Relaxed structures: La2LuTaO7

In La2LuTaO7, every Lu atom was replaced by Al, Sc or Y. Each began in the structure of La2LuTaO7, and the atoms and the lattice relaxed within its symmetry.

La2ScTaO7 (Cmmm), held on the lattice of La2LuTaO7, relaxed in PBE (VASP):
{"group": "Cmmm", "cell": {"a": 7.497, "b": 11.032, "c": 3.914}, "sites": [["La", "4f", 0.25, 0.25, 0.5], ["O", "2c", 0, 0.5, 0.5], ["O", "4j", 0, 0.1175, 0.5], ["O", "8p", 0.1985, 0.3774, 0], ["Sc", "2a", 0, 0, 0], ["Ta", "2b", 0, 0.5, 0]]}
